Relaxed structures: CoCrO4

Biaxial strain was applied to CoCrO4 in the (010) plane. Positive strain is tensile. The atoms and the rest of the lattice relaxed, so that the only stress is the imposed one.

CoCrO4 (Cmcm), spin-polarized, relaxed in PBE (Quantum ESPRESSO):
{"group": "Cmcm", "cell": {"a": 5.563, "b": 8.303, "c": 6.139}, "sites": [["Co", "4a", 0, 0, 0], ["Cr", "4c", 0, 0.3547, 0.75], ["O", "8f", 0, 0.2359, 0.5374], ["O", "8g", 0.2442, 0.0284, 0.25]]}

CoCrO4 (Cmcm), +0.8% biaxial strain in the (010) plane, spin-polarized, relaxed in PBE (Quantum ESPRESSO):
{"group": "Cmcm", "cell": {"a": 5.607, "b": 8.249, "c": 6.189}, "sites": [["Co", "4a", 0, 0, 0], ["Cr", "4c", 0, 0.3558, 0.75], ["O", "8f", 0, 0.2361, 0.5389], ["O", "8g", 0.2441, 0.0284, 0.25]]}

CoCrO4 (Cmcm), +1.6% biaxial strain in the (010) plane, spin-polarized, relaxed in PBE (Quantum ESPRESSO):
{"group": "Cmcm", "cell": {"a": 5.652, "b": 8.197, "c": 6.238}, "sites": [["Co", "4a", 0, 0, 0], ["Cr", "4c", 0, 0.3569, 0.75], ["O", "8f", 0, 0.2364, 0.5403], ["O", "8g", 0.2442, 0.0285, 0.25]]}

CoCrO4 (Cmcm), +2.4% biaxial strain in the (010) plane, relaxed in PBE (Quantum ESPRESSO) (doubtful):
{"group": "Cmcm", "cell": {"a": 5.696, "b": 7.762, "c": 6.288}, "sites": [["Co", "4a", 0, 0, 0], ["Cr", "4c", 0, 0.3624, 0.75], ["O", "8f", 0, 0.2374, 0.5383], ["O", "8g", 0.2295, 0.0241, 0.25]]}

CoCrO4 (Cmcm), +2.4% biaxial strain in the (010) plane, other dimensions held, spin-polarized, relaxed in PBE (Quantum ESPRESSO):
{"group": "Cmcm", "cell": {"a": 5.696, "b": 8.302, "c": 6.288}, "sites": [["Co", "4a", 0, 0, 0], ["Cr", "4c", 0, 0.3541, 0.75], ["O", "8f", 0, 0.2337, 0.543], ["O", "8g", 0.2454, 0.0327, 0.25]]}
